Computed properties of Li4Mg4AsP3 (P-43m)

Li4Mg4AsP3 was built from LiMgP (F-43m) by replacing 25% of the P by As in an ordered pattern.

Method
The geometry is from PBEsol (VASP, 520 eV cutoff) under symmetry constraints. Single-point runs followed with the hybrid HSE06@PBE (GPAW) and MS2 (GPAW). Values from the machine-learned potential MACE-MPA-0 follow a separate relaxation.

Computing times, on virtual CPUs of a shared Intel Xeon server
Method | k-points | One run
PBEsol (VASP) | 4×4×4 | not given
MS2 (GPAW) | 4×4×4 | 8.4 min on 2 CPUs
HSE06@PBE (GPAW) | 2×2×2 | 3.4 min on 2 CPUs
MACE-MPA-0 | n/a | under 1 s on 1 CPU
One run is the wall time to compute the 12-atom cell from scratch, at fixed geometry with those k-points, plus any analysis of its bands, orbitals and charges, which differs between methods.

The formation energy's elemental references include orthorhombic P.

Structure
The crystal is cubic (P-43m). Its primitive cell in POSCAR format:
Li4Mg4AsP3
1.0
0 -6.0145 0
-4.2529 0 4.2529
-4.2529 0 -4.2529
Li Mg As P
4 4 1 3
Direct
0.2509 0.2509 0.2509
0.2509 0.7491 0.7491
0.7491 0.2509 0.7491
0.7491 0.7491 0.2509
0.7466 0.7466 0.7466
0.7466 0.2534 0.2534
0.2534 0.7466 0.2534
0.2534 0.2534 0.7466
0 0 0
0 0.5 0.5
0.5 0 0.5
0.5 0.5 0

Properties
Band gap (eV): PBEsol gives 1.22, HSE06@PBE gives 2.00, MS2 gives 1.69
Formation energy (eV/atom): PBEsol gives −0.756, MACE-MPA-0 gives −0.758
Volume per atom (Å³): PBEsol gives 18.13, MACE-MPA-0 gives 18.42
Bulk modulus (GPa): PBEsol gives 54, MACE-MPA-0 gives 59
Harmonic-mean electron mass (m_e): PBEsol gives 0.297
Harmonic-mean hole mass (m_e): PBEsol gives 0.35
Shear modulus (GPa): PBEsol gives 42, MACE-MPA-0 gives 38
Debye temperature from elasticity (K): PBEsol gives 541, MACE-MPA-0 gives 518

In PBEsol the gap is direct in this ordered cell; the valence edge is mainly P p and As p.

Stability
At 0 K, PBEsol finds no imaginary vibration at the zone centre.